Relaxed structures: Mg3ZnO4

Biaxial strain was applied to Mg3ZnO4 in the (010) plane. Positive strain is tensile. Indices refer to the conventional cell of the ordered crystal (C2/m). On the cubic axes of the simpler crystal in which Mg and Zn aren't told apart, (010) is of the type {110}. The atoms and the rest of the lattice relaxed, so that the only stress is the imposed one.

Mg3ZnO4 (C2/m), -1.6% biaxial strain in the (010) plane, relaxed in r2SCAN (VASP):
{"group": "C2/m", "cell": {"a": 9.725, "b": 3.01, "c": 5.08, "beta": 100.08}, "sites": [["Mg", "2d", 0, 0.5, 0.5], ["Mg", "4i", 0.2481, 0.5, 0.2487], ["O", "4i", 0.1258, 0, 0.3793], ["O", "4i", 0.1285, 0.5, 0.8713], ["Zn", "2a", 0, 0, 0]]}

Mg3ZnO4 (C2/m), -1.6% biaxial strain in the (010) plane, relaxed in PBEsol (Quantum ESPRESSO):
{"group": "C2/m", "cell": {"a": 9.749, "b": 3.02, "c": 5.093, "beta": 100.05}, "sites": [["Mg", "2d", 0, 0.5, 0.5], ["Mg", "4i", 0.2479, 0.5, 0.2484], ["O", "4i", 0.1258, 0, 0.3789], ["O", "4i", 0.1281, 0.5, 0.8717], ["Zn", "2a", 0, 0, 0]]}

Mg3ZnO4 (C2/m), -0.8% biaxial strain in the (010) plane, relaxed in r2SCAN (VASP):
{"group": "C2/m", "cell": {"a": 9.804, "b": 2.996, "c": 5.121, "beta": 100.08}, "sites": [["Mg", "2d", 0, 0.5, 0.5], ["Mg", "4i", 0.248, 0.5, 0.2488], ["O", "4i", 0.1258, 0, 0.3794], ["O", "4i", 0.1285, 0.5, 0.8715], ["Zn", "2a", 0, 0, 0]]}

Mg3ZnO4 (C2/m), -0.8% biaxial strain in the (010) plane, relaxed in PBEsol (Quantum ESPRESSO):
{"group": "C2/m", "cell": {"a": 9.828, "b": 3.006, "c": 5.135, "beta": 100.05}, "sites": [["Mg", "2d", 0, 0.5, 0.5], ["Mg", "4i", 0.2478, 0.5, 0.2485], ["O", "4i", 0.1258, 0, 0.379], ["O", "4i", 0.128, 0.5, 0.872], ["Zn", "2a", 0, 0, 0]]}

Mg3ZnO4 (C2/m), +0.8% biaxial strain in the (010) plane, relaxed in r2SCAN (VASP):
{"group": "C2/m", "cell": {"a": 9.962, "b": 2.971, "c": 5.204, "beta": 100.08}, "sites": [["Mg", "2d", 0, 0.5, 0.5], ["Mg", "4i", 0.2478, 0.5, 0.2489], ["O", "4i", 0.1259, 0, 0.3796], ["O", "4i", 0.1284, 0.5, 0.8719], ["Zn", "2a", 0, 0, 0]]}

Mg3ZnO4 (C2/m), +0.8% biaxial strain in the (010) plane, relaxed in PBEsol (Quantum ESPRESSO):
{"group": "C2/m", "cell": {"a": 9.986, "b": 2.98, "c": 5.217, "beta": 100.05}, "sites": [["Mg", "2d", 0, 0.5, 0.5], ["Mg", "4i", 0.2475, 0.5, 0.2486], ["O", "4i", 0.1258, 0, 0.3792], ["O", "4i", 0.1279, 0.5, 0.8725], ["Zn", "2a", 0, 0, 0]]}

Mg3ZnO4 (C2/m), +1.6% biaxial strain in the (010) plane, relaxed in r2SCAN (VASP):
{"group": "C2/m", "cell": {"a": 10.041, "b": 2.961, "c": 5.245, "beta": 100.08}, "sites": [["Mg", "2d", 0, 0.5, 0.5], ["Mg", "4i", 0.2477, 0.5, 0.249], ["O", "4i", 0.1259, 0, 0.3796], ["O", "4i", 0.1283, 0.5, 0.8722], ["Zn", "2a", 0, 0, 0]]}

Mg3ZnO4 (C2/m), +1.6% biaxial strain in the (010) plane, relaxed in PBEsol (Quantum ESPRESSO):
{"group": "C2/m", "cell": {"a": 10.066, "b": 2.968, "c": 5.259, "beta": 100.05}, "sites": [["Mg", "2d", 0, 0.5, 0.5], ["Mg", "4i", 0.2474, 0.5, 0.2486], ["O", "4i", 0.1258, 0, 0.3794], ["O", "4i", 0.1278, 0.5, 0.8728], ["Zn", "2a", 0, 0, 0]]}

Mg3ZnO4 (C2/m), +1.6% biaxial strain in the (010) plane, other dimensions held, relaxed in r2SCAN (VASP):
{"group": "C2/m", "cell": {"a": 10.041, "b": 2.983, "c": 5.245, "beta": 100.08}, "sites": [["Mg", "2d", 0, 0.5, 0.5], ["Mg", "4i", 0.2478, 0.5, 0.2489], ["O", "4i", 0.1258, 0, 0.3794], ["O", "4i", 0.1283, 0.5, 0.8721], ["Zn", "2a", 0, 0, 0]]}

Mg3ZnO4 (C2/m), +1.6% biaxial strain in the (010) plane, other dimensions held, relaxed in PBEsol (Quantum ESPRESSO):
{"group": "C2/m", "cell": {"a": 10.066, "b": 2.993, "c": 5.259, "beta": 100.05}, "sites": [["Mg", "2d", 0, 0.5, 0.5], ["Mg", "4i", 0.2474, 0.5, 0.2485], ["O", "4i", 0.1258, 0, 0.3791], ["O", "4i", 0.1278, 0.5, 0.8727], ["Zn", "2a", 0, 0, 0]]}
